Relaxed structures: VMo8

Biaxial strain was applied to VMo8 in the (001) plane. Positive strain is tensile. The atoms and the rest of the lattice relaxed, so that the only stress is the imposed one.

VMo8 (I4/mmm), relaxed in PBEsol (GPAW):
{"group": "I4/mmm", "cell": {"a": 9.327, "c": 3.114}, "sites": [["Mo", "8h", 0.1654, 0.1654, 0.5], ["Mo", "8i", 0, 0.332, 0], ["V", "2a", 0, 0, 0]]}

VMo8 (I4/mmm), relaxed in LDA (our DFT code):
{"group": "I4/mmm", "cell": {"a": 9.268, "c": 3.096}, "sites": [["Mo", "8h", 0.1651, 0.1651, 0.5], ["Mo", "8i", 0, 0.3319, 0], ["V", "2a", 0, 0, 0]]}

VMo8 (I4/mmm), relaxed in BEEF-vdW (VASP):
{"group": "I4/mmm", "cell": {"a": 9.444, "c": 3.152}, "sites": [["Mo", "8h", 0.1653, 0.1653, 0.5], ["Mo", "8i", 0, 0.3319, 0], ["V", "2a", 0, 0, 0]]}

VMo8 (I4/mmm), +0.8% biaxial strain in the (001) plane, relaxed in r2SCAN (our DFT code):
{"group": "I4/mmm", "cell": {"a": 9.468, "c": 3.117}, "sites": [["Mo", "8h", 0.1654, 0.1654, 0.5], ["Mo", "8i", 0, 0.3318, 0], ["V", "2a", 0, 0, 0]]}

VMo8 (I4/mmm), +0.8% biaxial strain in the (001) plane, relaxed in PBEsol (GPAW):
{"group": "I4/mmm", "cell": {"a": 9.402, "c": 3.097}, "sites": [["Mo", "8h", 0.1654, 0.1654, 0.5], ["Mo", "8i", 0, 0.332, 0], ["V", "2a", 0, 0, 0]]}

VMo8 (I4/mmm), +0.8% biaxial strain in the (001) plane, relaxed in LDA (our DFT code):
{"group": "I4/mmm", "cell": {"a": 9.343, "c": 3.079}, "sites": [["Mo", "8h", 0.1651, 0.1651, 0.5], ["Mo", "8i", 0, 0.3319, 0], ["V", "2a", 0, 0, 0]]}

VMo8 (I4/mmm), +0.8% biaxial strain in the (001) plane, relaxed in BEEF-vdW (VASP):
{"group": "I4/mmm", "cell": {"a": 9.52, "c": 3.135}, "sites": [["Mo", "8h", 0.1653, 0.1653, 0.5], ["Mo", "8i", 0, 0.3319, 0], ["V", "2a", 0, 0, 0]]}

VMo8 (I4/mmm), +1.6% biaxial strain in the (001) plane, relaxed in r2SCAN (our DFT code):
{"group": "I4/mmm", "cell": {"a": 9.543, "c": 3.102}, "sites": [["Mo", "8h", 0.1655, 0.1655, 0.5], ["Mo", "8i", 0, 0.3318, 0], ["V", "2a", 0, 0, 0]]}

VMo8 (I4/mmm), +1.6% biaxial strain in the (001) plane, relaxed in PBEsol (GPAW):
{"group": "I4/mmm", "cell": {"a": 9.477, "c": 3.08}, "sites": [["Mo", "8h", 0.1655, 0.1655, 0.5], ["Mo", "8i", 0, 0.332, 0], ["V", "2a", 0, 0, 0]]}

VMo8 (I4/mmm), +1.6% biaxial strain in the (001) plane, relaxed in LDA (our DFT code):
{"group": "I4/mmm", "cell": {"a": 9.417, "c": 3.062}, "sites": [["Mo", "8h", 0.1652, 0.1652, 0.5], ["Mo", "8i", 0, 0.3319, 0], ["V", "2a", 0, 0, 0]]}

VMo8 (I4/mmm), +1.6% biaxial strain in the (001) plane, relaxed in BEEF-vdW (VASP):
{"group": "I4/mmm", "cell": {"a": 9.595, "c": 3.118}, "sites": [["Mo", "8h", 0.1653, 0.1653, 0.5], ["Mo", "8i", 0, 0.3319, 0], ["V", "2a", 0, 0, 0]]}

VMo8 (I4/mmm), +2.4% biaxial strain in the (001) plane, relaxed in r2SCAN (our DFT code):
{"group": "I4/mmm", "cell": {"a": 9.618, "c": 3.086}, "sites": [["Mo", "8h", 0.1655, 0.1655, 0.5], ["Mo", "8i", 0, 0.3319, 0], ["V", "2a", 0, 0, 0]]}

VMo8 (I4/mmm), +2.4% biaxial strain in the (001) plane, relaxed in PBEsol (GPAW):
{"group": "I4/mmm", "cell": {"a": 9.551, "c": 3.064}, "sites": [["Mo", "8h", 0.1655, 0.1655, 0.5], ["Mo", "8i", 0, 0.332, 0], ["V", "2a", 0, 0, 0]]}

VMo8 (I4/mmm), +2.4% biaxial strain in the (001) plane, relaxed in LDA (our DFT code):
{"group": "I4/mmm", "cell": {"a": 9.491, "c": 3.045}, "sites": [["Mo", "8h", 0.1652, 0.1652, 0.5], ["Mo", "8i", 0, 0.3318, 0], ["V", "2a", 0, 0, 0]]}

VMo8 (I4/mmm), +2.4% biaxial strain in the (001) plane, relaxed in BEEF-vdW (VASP):
{"group": "I4/mmm", "cell": {"a": 9.671, "c": 3.103}, "sites": [["Mo", "8h", 0.1654, 0.1654, 0.5], ["Mo", "8i", 0, 0.3319, 0], ["V", "2a", 0, 0, 0]]}

VMo8 (I4/mmm), +2.4% biaxial strain in the (001) plane, other dimensions held, relaxed in r2SCAN (our DFT code):
{"group": "I4/mmm", "cell": {"a": 9.618, "c": 3.134}, "sites": [["Mo", "8h", 0.1657, 0.1657, 0.5], ["Mo", "8i", 0, 0.3318, 0], ["V", "2a", 0, 0, 0]]}

VMo8 (I4/mmm), +2.4% biaxial strain in the (001) plane, other dimensions held, relaxed in PBEsol (GPAW):
{"group": "I4/mmm", "cell": {"a": 9.551, "c": 3.114}, "sites": [["Mo", "8h", 0.1657, 0.1657, 0.5], ["Mo", "8i", 0, 0.332, 0], ["V", "2a", 0, 0, 0]]}

VMo8 (I4/mmm), +2.4% biaxial strain in the (001) plane, other dimensions held, relaxed in LDA (our DFT code):
{"group": "I4/mmm", "cell": {"a": 9.491, "c": 3.096}, "sites": [["Mo", "8h", 0.1654, 0.1654, 0.5], ["Mo", "8i", 0, 0.3318, 0], ["V", "2a", 0, 0, 0]]}

VMo8 (I4/mmm), +2.4% biaxial strain in the (001) plane, other dimensions held, relaxed in BEEF-vdW (VASP):
{"group": "I4/mmm", "cell": {"a": 9.671, "c": 3.152}, "sites": [["Mo", "8h", 0.1655, 0.1655, 0.5], ["Mo", "8i", 0, 0.3319, 0], ["V", "2a", 0, 0, 0]]}
